Relaxed structures: BaCl2

The outermost plane of Ba on both faces of a (110) film of BaCl2 was replaced by Ca, Sr or Pb. The film has 12 atoms in its cell. They relaxed, at the in-plane lattice that an earlier step gave it.

A (110) film of BaCl2, about 10 Å thick, relaxed in PBE (VASP):
12
Lattice="5.2236 0 0 0 7.3872 0 0 0 20.7304" pbc="T T F"
Cl 0 1.926 6.411
Cl 0 5.461 6.411
Ba 2.612 3.694 6.735
Ba 0 0 8.875
Cl 2.612 1.828 9.131
Cl 2.612 5.559 9.131
Cl 0 1.865 11.6
Cl 0 5.522 11.6
Ba 2.612 3.694 11.855
Ba 0 0 13.996
Cl 2.612 1.767 14.319
Cl 2.612 5.62 14.319

A (110) film of BaCl2, about 10 Å thick, with Ca for the outermost Ba, relaxed in PBE (VASP):
12
Lattice="5.2236 0 0 0 7.3872 0 0 0 20.9531" pbc="T T F"
Cl 0 2.078 6.706
Cl 0 5.309 6.706
Ca 2.612 3.694 7.201
Ba 0 0 8.931
Cl 2.612 1.879 9.214
Cl 2.612 5.508 9.214
Cl 0 1.815 11.739
Cl 0 5.573 11.739
Ba 2.612 3.694 12.023
Ca 0 0 13.752
Cl 2.612 1.616 14.247
Cl 2.612 5.772 14.247

A (110) film of BaCl2, about 10 Å thick, with Sr for the outermost Ba, relaxed in PBE (VASP):
12
Lattice="5.2236 0 0 0 7.3872 0 0 0 20.9531" pbc="T T F"
Cl 0 2.016 6.613
Cl 0 5.371 6.613
Sr 2.612 3.694 7.025
Ba 0 0 8.96
Cl 2.612 1.846 9.232
Cl 2.612 5.541 9.232
Cl 0 1.848 11.721
Cl 0 5.539 11.721
Ba 2.612 3.694 11.994
Sr 0 0 13.928
Cl 2.612 1.677 14.341
Cl 2.612 5.71 14.341

A (110) film of BaCl2, about 10 Å thick, with Pb for the outermost Ba, relaxed in PBE (VASP):
12
Lattice="5.2236 0 0 0 7.3872 0 0 0 20.9531" pbc="T T F"
Cl 0 2.015 6.661
Cl 0 5.372 6.661
Pb 2.612 3.694 7.03
Ba 0 0 8.921
Cl 2.612 1.892 9.213
Cl 2.612 5.495 9.213
Cl 0 1.802 11.74
Cl 0 5.585 11.74
Ba 2.612 3.694 12.032
Pb 0 0 13.923
Cl 2.612 1.678 14.292
Cl 2.612 5.709 14.292
